Relaxed structures: MnCoZn2

One point defect at a time was put into MnCoZn2: Zn-on-Mn antisite; Co vacancy. The perfect cell has 32 atoms. Its lattice was held, and the atoms relaxed.

A neutral Zn-on-Mn antisite in MnCoZn2 (P4mm), 32-atom cell, spin-polarized, relaxed in r2SCAN:
{"group": "I4mm", "cell": {"a": 7.517, "c": 14.657}, "sites": [["Co", "8d", 0, 0.249, 0.8871], ["Co", "8d", 0, 0.2496, 0.3888], ["Mn", "2a", 0, 0, 0.5017], ["Mn", "4b", 0, 0.5, 0.0016], ["Mn", "8c", 0.2494, 0.2494, 0.5062], ["Zn", "2a", 0, 0, 0.007], ["Zn", "2a", 0, 0, 0.2727], ["Zn", "2a", 0, 0, 0.7693], ["Zn", "4b", 0, 0.5, 0.2726], ["Zn", "8c", 0.2495, 0.2495, 0.2677], ["Zn", "8d", 0, 0.2507, 0.6361], ["Zn", "8d", 0, 0.2511, 0.1378]]}

A neutral Zn-on-Mn antisite in MnCoZn2 (P4mm), 32-atom cell, spin-polarized, relaxed in PBEsol (doubtful: it relaxed to a cell whose proportions differ from the given one's by over 8%):
{"group": "I4mm", "cell": {"a": 7.291, "c": 14.322}, "sites": [["Co", "8d", 0, 0.2489, 0.3952], ["Co", "8d", 0, 0.2522, 0.8939], ["Mn", "2a", 0, 0, 0.5002], ["Mn", "4b", 0, 0.5, 0.499], ["Mn", "8c", 0.2476, 0.2476, 0.4993], ["Zn", "2a", 0, 0, 0.0053], ["Zn", "2a", 0, 0, 0.2726], ["Zn", "2a", 0, 0, 0.7732], ["Zn", "4b", 0, 0.5, 0.2752], ["Zn", "8c", 0.2496, 0.2496, 0.273], ["Zn", "8d", 0, 0.2496, 0.6301], ["Zn", "8d", 0, 0.254, 0.132]]}

A neutral Co vacancy in MnCoZn2 (P4mm), 32-atom cell, spin-polarized, relaxed in r2SCAN:
{"group": "Imm2", "cell": {"a": 7.517, "b": 7.517, "c": 14.657}, "sites": [["Co", "2a", 0, 0, 0.3874], ["Co", "2a", 0, 0, 0.8858], ["Co", "2b", 0, 0.5, 0.3884], ["Co", "8e", 0.2372, 0.268, 0.3863], ["Mn", "4c", 0.2435, 0.5, 0.9973], ["Mn", "4c", 0.248, 0.5, 0.5093], ["Mn", "4d", 0, 0.2453, 0.9991], ["Mn", "4d", 0, 0.2488, 0.5042], ["Zn", "2a", 0, 0, 0.1376], ["Zn", "2a", 0, 0, 0.635], ["Zn", "2b", 0, 0.5, 0.1307], ["Zn", "2b", 0, 0.5, 0.6431], ["Zn", "4c", 0.2398, 0.5, 0.7804], ["Zn", "4c", 0.2498, 0.5, 0.2619], ["Zn", "4d", 0, 0.2491, 0.2678], ["Zn", "4d", 0, 0.2548, 0.7786], ["Zn", "8e", 0.2487, 0.2509, 0.6369]]}
